Relaxed structures: SrIn2I4

Films of SrIn2I4 with (100) faces were cut to different thicknesses. Each has the bulk's composition, and bare surfaces. Indices refer to the conventional cell of the ordered crystal (C2/m). The in-plane lattice was held at the bulk's, and all atoms relaxed.

SrIn2I4 (C2/m), relaxed in HSE06:
{"group": "C2/m", "cell": {"a": 15.976, "b": 4.803, "c": 10.466, "beta": 126.18}, "sites": [["I", "4i", 0.0628, 0, 0.3568], ["I", "4i", 0.166, 0.5, 0.0748], ["In", "4i", 0.1014, 0.5, 0.7079], ["Sr", "2a", 0, 0, 0]]}

SrIn2I4 (C2/m), relaxed in r2SCAN+SOC:
{"group": "C2/m", "cell": {"a": 15.707, "b": 4.782, "c": 10.568, "beta": 128.54}, "sites": [["I", "4i", 0.0799, 0, 0.3676], ["I", "4i", 0.1713, 0.5, 0.0753], ["In", "4i", 0.0869, 0.5, 0.7008], ["Sr", "2a", 0, 0, 0]]}

The (100) surface of SrIn2I4 (C2/m), 6.1 Å film, relaxed in HSE06:
7
Lattice="4.8102 0 0 0 10.4932 0 0 0 17.246" pbc="T T F"
I 0 6.523 6.539
In 0 9.558 7.528
I 2.405 2.528 7.661
Sr 2.405 5.651 8.623
I 2.405 8.773 9.585
In 0 1.743 9.718
I 0 4.779 10.707

The (100) surface of SrIn2I4 (C2/m), 6.1 Å film, relaxed in PBEsol:
7
Lattice="4.6817 0 0 0 10.1054 0 0 0 17.246" pbc="T T F"
I 0 6.294 6.535
I 2.341 2.379 7.621
In 0 9.272 7.561
Sr 2.341 5.442 8.623
I 2.341 8.505 9.625
In 0 1.612 9.685
I 0 4.589 10.711

The (100) surface of SrIn2I4 (C2/m), 6.1 Å film, relaxed in r2SCAN:
7
Lattice="4.7846 0 0 0 10.5498 0 0 0 17.246" pbc="T T F"
I 0 6.595 6.547
I 2.392 2.568 7.608
In 0 9.605 7.611
Sr 2.392 5.681 8.623
In 0 1.757 9.635
I 2.392 8.795 9.638
I 0 4.767 10.699

The (100) surface of SrIn2I4 (C2/m), 6.1 Å film, relaxed in r2SCAN+SOC:
7
Lattice="4.7842 0 0 0 10.5648 0 0 0 17.246" pbc="T T F"
I 0 6.608 6.548
I 2.392 2.577 7.599
In 0 9.615 7.624
Sr 2.392 5.689 8.623
In 0 1.763 9.622
I 2.392 8.801 9.647
I 0 4.77 10.698

The (100) surface of SrIn2I4 (C2/m), 12.2 Å film, relaxed in r2SCAN+SOC:
14
Lattice="4.7842 0 0 0 10.5648 0 0 0 23.3227" pbc="T T F"
I 0 6.546 6.464
I 2.392 2.455 7.672
In 0 9.551 7.658
Sr 2.392 5.602 8.495
In 0 1.608 9.748
I 2.392 8.668 9.66
I 0 4.76 10.646
I 2.392 1.743 12.677
In 2.392 4.894 13.575
I 0 8.4 13.663
Sr 0 0.9 14.827
I 0 4.048 15.651
In 2.392 7.516 15.665
I 2.392 10.522 16.859

The (100) surface of SrIn2I4 (C2/m), 18.2 Å film, relaxed in HSE06:
21
Lattice="4.8102 0 0 0 10.4932 0 0 0 29.3994" pbc="T T F"
I 0 6.396 6.186
In 0 9.461 7.221
I 2.405 2.358 7.482
Sr 2.405 5.515 8.235
I 2.405 8.616 9.26
In 0 1.545 9.609
I 0 4.731 10.409
I 2.405 1.597 12.562
In 2.405 4.837 13.378
I 0 8.154 13.902
Sr 0 0.808 14.7
I 0 3.956 15.497
In 2.405 7.272 16.022
I 2.405 0.019 16.838
I 0 7.379 18.991
In 0 0.071 19.79
I 2.405 3.493 20.14
Sr 2.405 6.595 21.165
I 2.405 9.752 21.917
In 0 2.649 22.179
I 0 5.713 23.213

The (100) surface of SrIn2I4 (C2/m), 18.2 Å film, relaxed in PBEsol:
21
Lattice="4.6817 0 0 0 10.1054 0 0 0 29.3994" pbc="T T F"
I 0 6.189 6.485
In 0 9.16 7.679
I 2.341 2.175 7.773
Sr 2.341 5.289 8.515
I 2.341 8.279 9.714
In 0 1.382 9.912
I 0 4.523 10.697
I 2.341 1.584 12.585
In 2.341 4.792 13.421
I 0 7.796 13.835
Sr 0 0.778 14.7
I 0 3.866 15.564
In 2.341 6.87 15.978
I 2.341 10.078 16.815
I 0 7.139 18.702
In 0 0.174 19.488
I 2.341 3.382 19.685
Sr 2.341 6.373 20.884
I 2.341 9.487 21.626
In 0 2.502 21.721
I 0 5.473 22.914

The (100) surface of SrIn2I4 (C2/m), 18.2 Å film, relaxed in r2SCAN:
21
Lattice="4.7846 0 0 0 10.5498 0 0 0 29.3994" pbc="T T F"
I 0 6.494 6.443
I 2.392 2.433 7.618
In 0 9.502 7.606
Sr 2.392 5.567 8.482
I 2.392 8.638 9.617
In 0 1.575 9.681
I 0 4.715 10.627
I 2.392 1.669 12.594
In 2.392 4.837 13.576
I 0 8.249 13.754
Sr 0 0.812 14.7
I 0 3.925 15.646
In 2.392 7.338 15.823
I 2.392 10.506 16.806
I 0 7.46 18.773
In 0 0.05 19.719
I 2.392 3.536 19.782
Sr 2.392 6.607 20.917
In 0 2.672 21.794
I 2.392 9.742 21.781
I 0 5.681 22.957

The (100) surface of SrIn2I4 (C2/m), 18.2 Å film, relaxed in r2SCAN+SOC:
21
Lattice="4.7842 0 0 0 10.5648 0 0 0 29.3994" pbc="T T F"
I 0 6.546 6.453
I 2.392 2.482 7.613
In 0 9.551 7.622
Sr 2.392 5.614 8.492
I 2.392 8.685 9.63
In 0 1.619 9.67
I 0 4.751 10.634
I 2.392 1.68 12.595
In 2.392 4.837 13.594
I 0 8.267 13.743
Sr 0 0.814 14.7
I 0 3.925 15.657
In 2.392 7.355 15.805
I 2.392 10.512 16.804
I 0 7.441 18.765
In 0 0.008 19.729
I 2.392 3.507 19.769
Sr 2.392 6.578 20.908
In 0 2.641 21.777
I 2.392 9.71 21.786
I 0 5.646 22.946
